Relaxed structures: Fe3Ni

Films of Fe3Ni with (110) faces were cut to different thicknesses. Each has the bulk's composition, and bare surfaces. The in-plane lattice was held at the bulk's, and all atoms relaxed.

The (110) surface of Fe3Ni (Fm-3m), 4.0 Å film, spin-polarized, relaxed in PBEsol (VASP):
8
Lattice="3.9742 0 0 0 5.6204 0 0 0 14.9871" pbc="T T F"
Fe 0 1.431 6.515
Fe 0 4.189 6.515
Fe 1.987 0 6.56
Ni 1.987 2.81 6.589
Ni 0 0 8.398
Fe 0 2.81 8.427
Fe 1.987 1.379 8.472
Fe 1.987 4.241 8.472

The (110) surface of Fe3Ni (Fm-3m), 6.0 Å film, spin-polarized, relaxed in PBEsol (VASP):
12
Lattice="3.9742 0 0 0 5.6204 0 0 0 16.9742" pbc="T T F"
Fe 1.987 0 6.546
Fe 0 1.412 6.509
Fe 0 4.208 6.509
Ni 1.987 2.81 6.592
Ni 0 0 8.487
Fe 1.987 1.377 8.487
Fe 0 2.81 8.487
Fe 1.987 4.244 8.487
Fe 1.987 0 10.428
Ni 1.987 2.81 10.382
Fe 0 1.412 10.465
Fe 0 4.208 10.465

The (110) surface of Fe3Ni (Fm-3m), 7.9 Å film, spin-polarized, relaxed in PBEsol (VASP):
16
Lattice="3.9742 0 0 0 5.6204 0 0 0 18.9614" pbc="T T F"
Fe 1.987 0 6.547
Fe 0 1.411 6.508
Fe 0 4.21 6.508
Ni 1.987 2.81 6.582
Ni 0 0 8.488
Fe 1.987 1.393 8.476
Fe 0 2.81 8.479
Fe 1.987 4.227 8.476
Fe 1.987 0 10.483
Fe 0 1.417 10.485
Ni 1.987 2.81 10.473
Fe 0 4.203 10.485
Ni 0 0 12.379
Fe 0 2.81 12.415
Fe 1.987 1.4 12.453
Fe 1.987 4.221 12.453
